Monoclinic Te3SeO12 from first principles

Te3SeO12 was built from TeO3 (Pnna) by replacing 25% of the Te by Se in an ordered pattern.

The geometry is from r2SCAN (500 eV cutoff) under symmetry constraints. Single-point runs followed with the hybrid HSE06. Values from PBEsol follow a separate relaxation.

Computing times, on virtual CPUs of a shared Intel Xeon server
Method | k-points | One run
r2SCAN | 5×5×3 | 4.2 min on 1 CPU
PBEsol | 5×5×3 | 2.4 min on 1 CPU
HSE06 | 3×3×2 | 4 min on 1 CPU
One run is the wall time to compute the 16-atom cell from scratch, at fixed geometry with those k-points, plus any analysis of its bands, orbitals and charges, which differs between methods.

Spin-orbit coupling is left out of the properties listed below, though the crystal holds Te.

The crystal is monoclinic (P2). Its primitive cell in extended XYZ format, in Å:
16
Lattice="5.0268 0.0636 0 0.0604 4.7462 0 0 0 8.2341" pbc="T T T"
O 3.064 1.158 1.99
O 2 3.562 6.212
O 4.536 3.683 1.99
O 0.574 1.216 6.212
O 2.893 1.034 7.692
O 2.35 3.786 0.673
O 4.708 3.808 7.692
O 0.224 0.992 0.673
O 2.897 1.377 4.686
O 2.189 3.435 3.471
O 4.704 3.465 4.686
O 0.385 1.343 3.471
Se 3.77 0.048 0.757
Te 1.257 0.016 7.53
Te 3.8 2.421 3.264
Te 1.287 2.389 4.873

Te has 6 O at 1.91 to 1.98 Å; Se has 6 O at 1.79 to 1.85 Å.

Property | r2SCAN | HSE06 | PBEsol
Band gap (eV) | 1.95 | 3.10 | 1.28
Formation energy (eV/atom) | −0.729 | n/a | −0.735
Volume per atom (Å³) | 12.28 | n/a | 12.47
Mean static permittivity | 9.7 | n/a | n/a
Harmonic-mean electron mass (m_e) | 0.441 | n/a | n/a

In r2SCAN the gap is direct; the valence edge is mainly O p.

At 0 K, r2SCAN finds no imaginary vibration at the zone centre. Its r2SCAN energy of mixing from TeO3 and SeO3 in the Pnna structure is +8 meV/atom.